Crystal record: UNiP2 (P4/nmm)

This crystal was built from UCoP2 (P4/nmm) by replacing Co by Ni.

PBEsol: plane-wave DFT (our DFT code), gave the structure
PBEsol+SOC: plane-wave DFT (VASP), at the PBEsol geometry

Computing times, on virtual CPUs of a shared AMD EPYC server
Method | k-points | One run
PBEsol (our DFT code) | 11×11×4 | 2.8 min on 1 CPU
PBEsol+SOC (VASP) | 11×11×4 | not given
rMS-RPBEl (VASP) | 11×11×4 | not given
r2SCAN (VASP) | 11×11×4 | not given
One run is the wall time to compute the 8-atom cell from scratch, at fixed geometry with those k-points, plus any analysis of its bands, orbitals and charges, which differs between methods.

The formation energy's elemental references include orthorhombic P. In compounds of U, Np and Pu the orbital moment opposes the spin and is usually the larger, so a spin moment doesn't compare with a measured moment. Several 5f metals to which DFT gives moments, such as δ-Pu and UAl2, really have no magnetic order. Spin-orbit coupling is strong in a 5f shell, and a method leaves it out unless its name or settings say otherwise. PBEsol: Without a Hubbard U, the 5f levels lie too near the Fermi level, and PBEsol's volumes for magnetic 5f compounds are typically 4 to 5% below the measured ones. PBEsol+SOC: Without a Hubbard U, the 5f levels lie too near the Fermi level. Bulk UNiP2 was computed with parallel spins. At its relaxed geometry under PBEsol, the lower of two antiparallel starts ends within 15 meV per magnetic atom, so the true order is left open.

The crystal is tetragonal (P4/nmm). Its primitive cell in JSON:
{"lattice_angstrom": [[0.0, 2.6123, -2.6123], [0.0, 2.6123, 2.6123], [8.967, 0.0, 0.0]], "species": ["P", "P", "P", "P", "Ni", "Ni", "U", "U"], "fractional": [[0.5, 0.5, 0.0], [0.0, 0.0, 0.0], [0.0, 0.5, 0.347], [0.5, 0.0, 0.653], [0.5, 0.5, 0.5], [0.0, 0.0, 0.5], [0.0, 0.5, 0.7634], [0.5, 0.0, 0.2366]]}

Method | Formation energy (eV/atom) | Spin moment per atom (μB) | Volume per atom (Å³) | Bulk modulus (GPa)
PBEsol | −0.824 | 0.28 | 15.30 | 157
PBEsol+SOC | n/a | 0.23 | n/a | n/a

It has no band gap in PBEsol, and the states at the Fermi level are mainly U f. The hybrid HSE06 in our DFT code has no result, as its electronic state failed the program's own checks.

At 0 K, PBEsol finds no imaginary vibration at the zone centre, though the machine-learned potential PET-OMat-S finds it unstable, with imaginary vibration in a supercell of 32 atoms (down to 27i cm⁻¹).